Relaxed structures: InNbO4

In InNbO4, a fraction x of the Nb atoms was replaced by Ta. Every composition used one cell of 12 atoms with 2 of these sites, and the atoms and the lattice relaxed.

InNbO4 (P2/c), relaxed in MS2 (VASP):
{"group": "P2/c", "cell": {"a": 4.868, "b": 5.794, "c": 5.143, "beta": 90.89}, "sites": [["In", "2f", 0.5, 0.3174, 0.75], ["Nb", "2e", 0, 0.1809, 0.25], ["O", "4g", 0.2144, 0.1013, 0.9399], ["O", "4g", 0.2592, 0.3827, 0.401]]}

In2TaNbO8 (P2), relaxed in MS2 (VASP):
{"group": "P2", "cell": {"a": 4.86, "b": 5.8, "c": 5.155, "beta": 91.08}, "sites": [["In", "1c", 0.5, 0.6815, 0], ["In", "1d", 0.5, 0.3208, 0.5], ["Nb", "1a", 0, 0.1795, 0], ["O", "2e", 0.2137, 0.1012, 0.688], ["O", "2e", 0.2149, 0.8978, 0.1887], ["O", "2e", 0.259, 0.6172, 0.6511], ["O", "2e", 0.26, 0.3807, 0.1497], ["Ta", "1b", 0, 0.8243, 0.5]]}

InTaO4 (P2/c), relaxed in MS2 (VASP):
{"group": "P2/c", "cell": {"a": 4.852, "b": 5.803, "c": 5.165, "beta": 91.24}, "sites": [["In", "2f", 0.5, 0.3217, 0.75], ["O", "4g", 0.2142, 0.102, 0.9372], ["O", "4g", 0.2597, 0.381, 0.4001], ["Ta", "2e", 0, 0.1748, 0.25]]}
